Relaxed structures: SrCu3O4

One point defect at a time was put into SrCu3O4: O vacancy; Cu vacancy; F interstitial. The perfect cell has 32 atoms. Its lattice was held, and the atoms relaxed.

A neutral O vacancy in SrCu3O4 (Pm-3n), 32-atom cell, relaxed in r2SCAN:
{"group": "R32", "cell": {"a": 8.01, "c": 19.62}, "sites": [["Cu", "9d", 0, 0.2703, 0], ["Cu", "9e", 0, 0.254, 0.5], ["Cu", "18f", 0.0107, 0.7513, 0.7489], ["O", "3b", 0, 0, 0.5], ["O", "6c", 0, 0, 0.2497], ["O", "9d", 0, 0.528, 0], ["O", "9e", 0, 0.502, 0.5], ["O", "18f", 0.0059, 0.4937, 0.7478], ["Sr", "6c", 0, 0, 0.1247], ["Sr", "6c", 0, 0, 0.3754]]}

A neutral O vacancy in SrCu3O4 (Pm-3n), 32-atom cell, relaxed in PBEsol:
{"group": "R32", "cell": {"a": 7.969, "c": 19.519}, "sites": [["Cu", "9d", 0, 0.2697, 0], ["Cu", "9e", 0, 0.2535, 0.5], ["Cu", "18f", 0.0108, 0.7516, 0.749], ["O", "3b", 0, 0, 0.5], ["O", "6c", 0, 0, 0.2496], ["O", "9d", 0, 0.5266, 0], ["O", "9e", 0, 0.5014, 0.5], ["O", "18f", 0.006, 0.4942, 0.7476], ["Sr", "6c", 0, 0, 0.1247], ["Sr", "6c", 0, 0, 0.3753]]}

A neutral Cu vacancy in SrCu3O4 (Pm-3n), 32-atom cell, relaxed in r2SCAN:
{"group": "I-42m", "cell": {"a": 8.01, "c": 11.328}, "sites": [["Cu", "2b", 0, 0, 0.5], ["Cu", "4e", 0, 0, 0.2539], ["Cu", "16j", 0.1107, 0.3724, 0.3742], ["O", "8f", 0, 0.3015, 0], ["O", "8g", 0, 0.2361, 0.5], ["O", "16j", 0.0058, 0.2497, 0.7503], ["Sr", "8i", 0.2385, 0.2385, 0.1196]]}

A neutral Cu vacancy in SrCu3O4 (Pm-3n), 32-atom cell, relaxed in PBEsol:
{"group": "I-42m", "cell": {"a": 7.969, "c": 11.27}, "sites": [["Cu", "2b", 0, 0, 0.5], ["Cu", "4e", 0, 0, 0.2556], ["Cu", "16j", 0.1106, 0.3731, 0.3742], ["O", "8f", 0, 0.2989, 0], ["O", "8g", 0, 0.2375, 0.5], ["O", "16j", 0.0055, 0.2495, 0.7498], ["Sr", "8i", 0.2386, 0.2386, 0.1199]]}

A neutral F interstitial in SrCu3O4 (Pm-3n), 32-atom cell, relaxed in r2SCAN:
{"group": "Fmmm", "cell": {"a": 11.328, "b": 11.328, "c": 11.328}, "sites": [["Cu", "8g", 0.1204, 0, 0], ["Cu", "8g", 0.1612, 0, 0.5], ["Cu", "16j", 0.25, 0.25, 0.1319], ["Cu", "16m", 0, 0.1294, 0.246], ["F", "4b", 0, 0, 0.5], ["O", "32p", 0.1232, 0.1243, 0.1221], ["O", "32p", 0.1316, 0.134, 0.3654], ["Sr", "8d", 0.25, 0, 0.25], ["Sr", "8h", 0, 0.2363, 0.5]]}

A neutral F interstitial in SrCu3O4 (Pm-3n), 32-atom cell, relaxed in PBEsol:
{"group": "Fmmm", "cell": {"a": 11.27, "b": 11.27, "c": 11.27}, "sites": [["Cu", "8g", 0.1198, 0, 0], ["Cu", "8g", 0.1619, 0, 0.5], ["Cu", "16j", 0.25, 0.25, 0.1319], ["Cu", "16m", 0, 0.1291, 0.2468], ["F", "4b", 0, 0, 0.5], ["O", "32p", 0.1228, 0.1246, 0.1227], ["O", "32p", 0.1318, 0.133, 0.3666], ["Sr", "8d", 0.25, 0, 0.25], ["Sr", "8h", 0, 0.2367, 0.5]]}
